Relaxed structures: Ti6NiAs2

The outermost plane of Ti on both faces of a (10-10) film of Ti6NiAs2 was replaced by Zr, Nb or Hf. The film has 18 atoms in its cell. They relaxed, at the in-plane lattice that an earlier step gave it.

A (10-10) film of Ti6NiAs2, about 12 Å thick (on the ordered crystal's own axes), spin-polarized, relaxed in PBEsol:
18
Lattice="6.8918 0 0 0 3.317 0 0 0 23.8507" pbc="T T F"
Ti 1.868 0 6.748
As 6.816 1.658 7.036
Ti 4.258 1.658 7.355
Ni 3.543 0 8.859
Ti 6.3 0 9.019
Ti 1.751 1.658 8.957
Ti 4.356 1.658 10.413
As 0.041 1.658 10.969
Ti 2.078 0 11.369
Ti 5.524 0 12.482
As 3.487 1.658 12.882
Ti 0.91 1.658 13.438
Ti 2.854 0 14.831
Ti 5.197 1.658 14.893
Ni 0.097 0 14.992
Ti 0.813 1.658 16.496
As 3.37 1.658 16.815
Ti 5.314 0 17.103

A (10-10) film of Ti6NiAs2, about 12 Å thick (on the ordered crystal's own axes), with Zr for the outermost Ti, spin-polarized, relaxed in PBEsol:
18
Lattice="6.8918 0 0 0 3.317 0 0 0 23.3542" pbc="T T F"
Zr 1.923 0 6.266
As 6.778 1.658 6.795
Ti 4.271 1.658 7.121
Ni 3.53 0 8.616
Ti 1.742 1.658 8.697
Ti 6.3 0 8.771
Ti 4.349 1.658 10.168
As 0.04 1.658 10.717
Ti 2.079 0 11.115
Ti 5.524 0 12.239
As 3.486 1.658 12.637
Ti 0.904 1.658 13.187
Ti 2.855 0 14.583
Ni 0.084 0 14.738
Ti 5.188 1.658 14.658
Ti 0.826 1.658 16.233
As 3.332 1.658 16.559
Zr 5.368 0 17.088

A (10-10) film of Ti6NiAs2, about 12 Å thick (on the ordered crystal's own axes), with Nb for the outermost Ti, relaxed in PBEsol:
18
Lattice="6.8918 0 0 0 3.317 0 0 0 23.3542" pbc="T T F"
Nb 1.904 0 6.531
As 6.791 1.658 6.761
Ti 4.211 1.658 7.049
Ni 3.601 0 8.631
Ti 1.748 1.658 8.703
Ti 6.291 0 8.774
Ti 4.358 1.658 10.169
As 0.036 1.658 10.72
Ti 2.074 0 11.111
Ti 5.52 0 12.243
As 3.482 1.658 12.634
Ti 0.912 1.658 13.185
Ti 2.845 0 14.58
Ni 0.155 0 14.723
Ti 5.194 1.658 14.651
Ti 0.765 1.658 16.305
As 3.346 1.658 16.593
Nb 5.35 0 16.823

A (10-10) film of Ti6NiAs2, about 12 Å thick (on the ordered crystal's own axes), with Hf for the outermost Ti, spin-polarized, relaxed in PBEsol:
18
Lattice="6.8918 0 0 0 3.317 0 0 0 23.3542" pbc="T T F"
Hf 1.933 0 6.319
As 6.779 1.658 6.788
Ti 4.267 1.658 7.103
Ni 3.531 0 8.614
Ti 1.74 1.658 8.705
Ti 6.3 0 8.768
Ti 4.348 1.658 10.166
As 0.038 1.658 10.718
Ti 2.078 0 11.119
Ti 5.524 0 12.236
As 3.484 1.658 12.636
Ti 0.902 1.658 13.188
Ti 2.854 0 14.586
Ti 5.186 1.658 14.65
Ni 0.085 0 14.741
Ti 0.821 1.658 16.251
As 3.333 1.658 16.566
Hf 5.379 0 17.036
